Crystal record: Cs2NiRhS4 (P2/m)

This crystal was built from CsRhSe2 (R-3m) by replacing Se by S, then making a 1 + 1 superlattice of Rh and Ni (11-20) planes (on the ordered crystal's own axes).

Method
The geometry is from r2SCAN (our DFT code, 500 eV cutoff) under symmetry constraints. Values from the hybrid HISS (our DFT code) and PBEsol (our DFT code) follow a separate relaxation.

Computing times, on virtual CPUs of a shared AMD EPYC server
Method | k-points | One run
r2SCAN (our DFT code) | 10×6×6 | 1.8 min on 2 CPUs
r2SCAN (GPAW) | 10×6×6 | not given
PBEsol (our DFT code) | 10×6×6 | 2 min on 1 CPU
r2SCAN+rVV10 (our DFT code) | 10×6×6 | 67 s on 2 CPUs
HSE06 (our DFT code) | 10×6×6 | 75 s on 16 CPUs
HISS (our DFT code) | 10×6×6 | 85 s on 16 CPUs
PBEsol+DMFT (w2dynamics) | 10×6×4 | not given
One run is the wall time to compute the 8-atom cell from scratch, at fixed geometry with those k-points, plus any analysis of its bands, orbitals and charges, which differs between methods. DMFT's k-points and times are for primitive cells, which can have fewer atoms, and one run covers its bands and all the iterations of its loop.

r2SCAN tends to overstate a metal's moments. The formation energy's elemental references include the S8 molecule. HISS tends to make a metal's bands too wide and its moments too large, so a GGA is often nearer to measurement. HISS is a doubly range-separated hybrid on PBE, with exact exchange only at middle range. The density of states is a broadened average over interpolated bands, and can be 20% or more from the value at the Fermi level itself. Bulk Cs2NiRhS4 (1 + 1 superlattice) was computed with parallel spins. At its relaxed geometry under PBEsol, the lower of two antiparallel starts ends within 15 meV per magnetic atom, so the true order is left open. That test may not hold for r2SCAN, which finds much larger moments.

Structure
Monoclinic, P2/m (No. 10), with a = 6.444 Å, b = 3.698 Å, c = 7.837 Å, β = 107.2°
S 2m (0.212, 0, 0.659), 2n (0.284, 1/2, 0.357)
Ni 1g (1/2, 0, 1/2)
Rh 1f (0, 1/2, 1/2)
Cs 1a (0, 0, 0), 1e (1/2, 1/2, 0)

Stability
At 0 K, the machine-learned potential PET-OMat-S finds no imaginary vibration in a supercell of 32 atoms.

Properties
Property | Method and value
Formation energy (eV/atom) | r2SCAN gives −0.765, PBEsol gives −0.663
Spin moment per atom (μB) | r2SCAN gives 0.12, HISS gives 0.12, PBEsol gives 0.12
Volume per atom (Å³) | r2SCAN gives 22.30, HISS gives 22.29, PBEsol gives 21.20
Density of states within 0.4 eV of E_F (states/eV per atom) | r2SCAN gives 0.27, HISS gives 0.06, PBEsol gives 0.38

It has no band gap in r2SCAN. It has none in HISS either. Dynamical mean-field theory (PBEsol+DMFT in w2dynamics; U = 8.5 eV and J = 0.93 eV on Ni d; U = 4.5 eV and J = 0.67 eV on Rh d; a static U of 3 eV on S p) describes the paramagnet at 600 K. Such results depend on U and J, and some true Mott insulators stay metals. The paramagnet is a metal whose quasiparticles are damped, so its mass enhancement is rough. It has a mass enhancement of 2.2 and no large unscreened d moment.